Relaxed structures: Pd3Sn

One point defect at a time was put into Pd3Sn: Sn vacancy; Pd vacancy. The perfect cell has 32 atoms. Its lattice was held, and the atoms relaxed.

A neutral Sn vacancy in Pd3Sn (Pm-3m), 32-atom cell, relaxed in PBE (VASP):
{"group": "Pm-3m", "cell": {"a": 8.078}, "sites": [["Pd", "12i", 0, 0.249, 0.249], ["Pd", "12j", 0.2498, 0.2498, 0.5], ["Sn", "1b", 0.5, 0.5, 0.5], ["Sn", "3c", 0, 0.5, 0.5], ["Sn", "3d", 0, 0, 0.5]]}
